Relaxed structures: Sr2Hg4CdIn

A uniaxial stress strained Sr2Hg4CdIn along [1-100]. Positive strain is tensile. Indices refer to the conventional cell of the ordered crystal (R-3m). On the cubic axes of the simpler crystal in which Cd and In aren't told apart, [1-100] is of the type <211>. The atoms and the rest of the lattice relaxed, so that the only stress is the imposed one.

Sr2Hg4CdIn (R-3m), -0.8% uniaxial strain along [1-100], relaxed in PBEsol (VASP):
{"group": "C2/m", "cell": {"a": 8.971, "b": 5.238, "c": 9.097, "beta": 109.0}, "sites": [["Cd", "2d", 0, 0.5, 0.5], ["Hg", "4i", 0.1249, 0.5, 0.8714], ["Hg", "4i", 0.128, 0, 0.3821], ["In", "2a", 0, 0, 0], ["Sr", "4i", 0.2494, 0.5, 0.2486]]}

Sr2Hg4CdIn (R-3m), +0.8% uniaxial strain along [1-100], relaxed in PBEsol (VASP):
{"group": "C2/m", "cell": {"a": 9.115, "b": 5.204, "c": 9.086, "beta": 109.67}, "sites": [["Cd", "2d", 0, 0.5, 0.5], ["Hg", "4i", 0.1221, 0.5, 0.8698], ["Hg", "4i", 0.126, 0, 0.3805], ["In", "2a", 0, 0, 0], ["Sr", "4i", 0.2496, 0.5, 0.2485]]}

Sr2Hg4CdIn (R-3m), +1.6% uniaxial strain along [1-100], relaxed in PBEsol (VASP):
{"group": "C2/m", "cell": {"a": 9.188, "b": 5.187, "c": 9.082, "beta": 109.96}, "sites": [["Cd", "2d", 0, 0.5, 0.5], ["Hg", "4i", 0.1207, 0.5, 0.8691], ["Hg", "4i", 0.1248, 0, 0.3798], ["In", "2a", 0, 0, 0], ["Sr", "4i", 0.2496, 0.5, 0.2484]]}

Sr2Hg4CdIn (R-3m), +1.6% uniaxial strain along [1-100], other dimensions held, relaxed in PBEsol (VASP):
{"group": "C2/m", "cell": {"a": 9.188, "b": 5.221, "c": 9.109, "beta": 109.65}, "sites": [["Cd", "2d", 0, 0.5, 0.5], ["Hg", "4i", 0.1214, 0.5, 0.8694], ["Hg", "4i", 0.1248, 0, 0.38], ["In", "2a", 0, 0, 0], ["Sr", "4i", 0.2494, 0.5, 0.2485]]}
